Relaxed structures: Ba2MgAu4Si3

One point defect at a time was put into Ba2MgAu4Si3: Si vacancy (4-fold site); Mg-on-Si antisite (4-fold site); N interstitial. The perfect cell has 40 atoms. Its lattice was held, and the atoms relaxed.

Ba2MgAu4Si3 (P-4m2), relaxed in r2SCAN:
{"group": "P-4m2", "cell": {"a": 4.565, "c": 10.509}, "sites": [["Au", "1c", 0.5, 0.5, 0.5], ["Au", "1d", 0, 0, 0.5], ["Au", "2g", 0, 0.5, 0.8684], ["Ba", "2g", 0, 0.5, 0.2562], ["Mg", "1a", 0, 0, 0], ["Si", "1b", 0.5, 0.5, 0], ["Si", "2g", 0, 0.5, 0.6234]]}

Ba2MgAu4Si3 (P-4m2), relaxed in PBEsol:
{"group": "P-4m2", "cell": {"a": 4.526, "c": 10.379}, "sites": [["Au", "1c", 0.5, 0.5, 0.5], ["Au", "1d", 0, 0, 0.5], ["Au", "2g", 0, 0.5, 0.8676], ["Ba", "2g", 0, 0.5, 0.255], ["Mg", "1a", 0, 0, 0], ["Si", "1b", 0.5, 0.5, 0], ["Si", "2g", 0, 0.5, 0.6236]]}

A neutral Si vacancy (4-fold site) in Ba2MgAu4Si3 (P-4m2), 40-atom cell, relaxed in r2SCAN:
{"group": "I-4m2", "cell": {"a": 9.131, "c": 21.018}, "sites": [["Au", "2c", 0, 0.5, 0.25], ["Au", "2d", 0, 0.5, 0.75], ["Au", "4e", 0, 0, 0.2486], ["Au", "8h", 0.2474, 0.2526, 0.75], ["Au", "8i", 0, 0.2505, 0.565], ["Au", "8i", 0, 0.2844, 0.0724], ["Ba", "8i", 0, 0.2393, 0.3705], ["Ba", "8i", 0, 0.2437, 0.8732], ["Mg", "8g", 0.2463, 0.2463, 0], ["Si", "2b", 0, 0, 0.5], ["Si", "4f", 0, 0.5, 0.5038], ["Si", "8i", 0, 0.2485, 0.1911], ["Si", "8i", 0, 0.254, 0.6881]]}

A neutral Si vacancy (4-fold site) in Ba2MgAu4Si3 (P-4m2), 40-atom cell, relaxed in PBEsol:
{"group": "I-4m2", "cell": {"a": 9.051, "c": 20.759}, "sites": [["Au", "2c", 0, 0.5, 0.25], ["Au", "2d", 0, 0.5, 0.75], ["Au", "4e", 0, 0, 0.2496], ["Au", "8h", 0.2475, 0.2525, 0.75], ["Au", "8i", 0, 0.2504, 0.5649], ["Au", "8i", 0, 0.2847, 0.0731], ["Ba", "8i", 0, 0.239, 0.3716], ["Ba", "8i", 0, 0.2434, 0.8732], ["Mg", "8g", 0.244, 0.244, 0], ["Si", "2b", 0, 0, 0.5], ["Si", "4f", 0, 0.5, 0.5043], ["Si", "8i", 0, 0.2485, 0.1915], ["Si", "8i", 0, 0.2536, 0.6876]]}

A neutral Mg-on-Si antisite (4-fold site) in Ba2MgAu4Si3 (P-4m2), 40-atom cell, relaxed in r2SCAN:
{"group": "I-4m2", "cell": {"a": 9.131, "c": 21.018}, "sites": [["Au", "2c", 0, 0.5, 0.25], ["Au", "2d", 0, 0.5, 0.75], ["Au", "4e", 0, 0, 0.2496], ["Au", "8h", 0.2496, 0.2504, 0.25], ["Au", "8i", 0, 0.2499, 0.5654], ["Au", "8i", 0, 0.2644, 0.0691], ["Ba", "8i", 0, 0.246, 0.3714], ["Ba", "8i", 0, 0.254, 0.8705], ["Mg", "2a", 0, 0, 0], ["Mg", "8g", 0.2484, 0.2484, 0], ["Si", "2b", 0, 0, 0.5], ["Si", "4f", 0, 0.5, 0.501], ["Si", "8i", 0, 0.2476, 0.1888], ["Si", "8i", 0, 0.2494, 0.6886]]}

A neutral Mg-on-Si antisite (4-fold site) in Ba2MgAu4Si3 (P-4m2), 40-atom cell, relaxed in PBEsol:
{"group": "I-4m2", "cell": {"a": 9.051, "c": 20.759}, "sites": [["Au", "2c", 0, 0.5, 0.25], ["Au", "2d", 0, 0.5, 0.75], ["Au", "4e", 0, 0, 0.2498], ["Au", "8h", 0.2499, 0.2501, 0.25], ["Au", "8i", 0, 0.2499, 0.5658], ["Au", "8i", 0, 0.2661, 0.0697], ["Ba", "8i", 0, 0.2455, 0.372], ["Ba", "8i", 0, 0.2536, 0.871], ["Mg", "2a", 0, 0, 0], ["Mg", "8g", 0.2481, 0.2481, 0], ["Si", "2b", 0, 0, 0.5], ["Si", "4f", 0, 0.5, 0.5015], ["Si", "8i", 0, 0.2478, 0.1891], ["Si", "8i", 0, 0.2497, 0.6883]]}

A neutral N interstitial in Ba2MgAu4Si3 (P-4m2), 40-atom cell, relaxed in r2SCAN:
41
Lattice="0 9.1306 0 -9.1306 0 0 4.5653 4.5653 10.5092" pbc="T T T"
Si -6.877 2.227 0.122
Si -2.143 2.227 0.122
Mg -4.51 4.66 0.134
Mg -4.51 8.925 0.134
Au -6.83 4.523 1.409
Au -2.189 4.523 1.409
Au -6.83 9.062 1.409
Au -2.189 9.062 1.409
Ba 0.056 2.227 2.618
Ba -4.51 2.227 2.712
Ba -4.51 6.792 2.653
Ba 0.056 6.792 2.7
Si -6.782 4.509 3.961
Si -2.237 4.509 3.961
Si -6.782 9.076 3.961
Si -2.237 9.076 3.961
Au 0.056 4.307 5.088
Au -6.548 6.792 5.101
Au -2.472 6.792 5.101
Au 0.056 9.277 5.088
Au -4.51 4.492 5.345
Au -4.51 9.093 5.345
Au -6.78 11.358 5.326
Au -2.239 11.358 5.326
Si 0.056 6.792 5.921
Si -4.51 6.792 6.649
Si -4.51 11.358 6.586
Si 0.056 11.358 6.619
N 0.056 6.792 7.563
Ba -2.064 4.665 7.817
Ba 2.176 4.665 7.817
Ba -2.064 8.919 7.817
Ba 2.176 8.919 7.817
Au -4.51 11.358 9.072
Au 0.056 11.358 9.129
Au -4.51 6.792 9.154
Au 0.056 6.792 9.747
Mg -4.51 9.113 10.456
Si -2.267 11.358 10.496
Si 2.378 11.358 10.496
Mg -4.51 13.602 10.456

A neutral N interstitial in Ba2MgAu4Si3 (P-4m2), 40-atom cell, relaxed in PBEsol:
41
Lattice="0 9.0511 0 -9.0511 0 0 4.5256 4.5256 10.3794" pbc="T T T"
Si -6.812 2.208 0.13
Si -2.129 2.208 0.13
Mg -4.47 4.612 0.138
Mg -4.47 8.854 0.138
Au -6.771 4.487 1.398
Au -2.169 4.487 1.398
Au -6.771 8.979 1.398
Au -2.169 8.979 1.398
Ba 0.055 2.208 2.578
Ba -4.47 6.733 2.617
Ba -4.47 2.208 2.668
Ba 0.055 6.733 2.657
Si -6.718 4.461 3.906
Si -2.222 4.461 3.906
Si -6.718 9.005 3.906
Si -2.222 9.005 3.906
Au 0.055 4.277 5.034
Au 0.055 9.189 5.034
Au -6.511 6.733 5.051
Au -2.43 6.733 5.051
Au -6.723 11.259 5.25
Au -2.218 11.259 5.25
Au -4.47 4.462 5.267
Au -4.47 9.004 5.267
Si 0.055 6.733 5.832
Si -4.47 11.259 6.495
Si 0.055 11.259 6.538
Si -4.47 6.733 6.57
N 0.055 6.733 7.484
Ba -2.048 4.621 7.73
Ba 2.159 4.621 7.73
Ba -2.048 8.846 7.73
Ba 2.159 8.846 7.73
Au -4.47 6.733 9.045
Au -4.47 11.259 8.952
Au 0.055 11.259 9.015
Au 0.055 6.733 9.597
Mg -4.47 9.036 10.33
Mg -4.47 13.482 10.33
Si -2.245 11.259 10.367
Si 2.355 11.259 10.367
